Ti4PtAl5 (P4/mmm)

Ti4PtAl5 was modelled from Ti4AgAl5 (P4/mmm) by replacing Ag by Pt.

r2SCAN: meta-GGA DFT (VASP), gave the structure
HSE06: hybrid DFT (VASP), at the r2SCAN geometry
PBEsol: plane-wave DFT (VASP), relaxed for itself
PET-OMat-S: machine-learned potential, relaxed for itself

Computing times, on virtual CPUs of a shared Intel Xeon server
Method | k-points | One run
r2SCAN (VASP) | 11×11×2 | not given
r2SCAN (GPAW) | 11×11×2 | 2.3 min on 8 CPUs
PBEsol (VASP) | 11×11×2 | not given
OFR2 (VASP) | 11×11×2 | not given
TPSS (VASP) | 11×11×2 | not given
HSE06 (VASP) | 10×10×2 | not given
PET-OMat-S | n/a | under 1 s on 1 CPU
One run is the wall time to compute the 10-atom cell from scratch, at fixed geometry with those k-points, plus any analysis of its bands, orbitals and charges, which differs between methods. HSE06 (VASP) takes its exact exchange from every second k-point along each axis.

HSE06 tends to make a metal's bands too wide and its moments too large, so a GGA is often nearer to measurement. The density of states is a broadened average over interpolated bands, and can be 20% or more from the value at the Fermi level itself.

Property | Method and value
Formation energy (eV/atom) | r2SCAN gives −0.575, PBEsol gives −0.530, PET-OMat-S gives −0.520
Volume per atom (Å³) | r2SCAN gives 15.74, PBEsol gives 15.50, PET-OMat-S gives 15.97
Bulk modulus (GPa) | PET-OMat-S gives 118
Density of states at E_F (states/eV per atom) | r2SCAN gives 0.66, HSE06 gives 0.40, PBEsol gives 0.73

It has no band gap in r2SCAN, and the states at the Fermi level are mainly Ti d. It has none in HSE06 either. The force field EAM disagrees on the bulk modulus, giving 86 GPa.

At 0 K, PET-OMat-S finds no imaginary vibration in a supercell of 40 atoms.

The crystal is tetragonal (P4/mmm). Its primitive cell in JSON:
{"lattice_angstrom": [[0.0, 2.011, -2.011], [0.0, 2.011, 2.011], [19.4633, 0.0, 0.0]], "species": ["Al", "Al", "Al", "Al", "Al", "Ti", "Ti", "Ti", "Ti", "Pt"], "fractional": [[0.5, 0.5, 0.5], [0.5, 0.5, 0.089], [0.5, 0.5, 0.911], [0.5, 0.5, 0.2935], [0.5, 0.5, 0.7065], [0.0, 0.0, 0.1892], [0.0, 0.0, 0.8108], [0.0, 0.0, 0.3967], [0.0, 0.0, 0.6033], [0.0, 0.0, 0.0]]}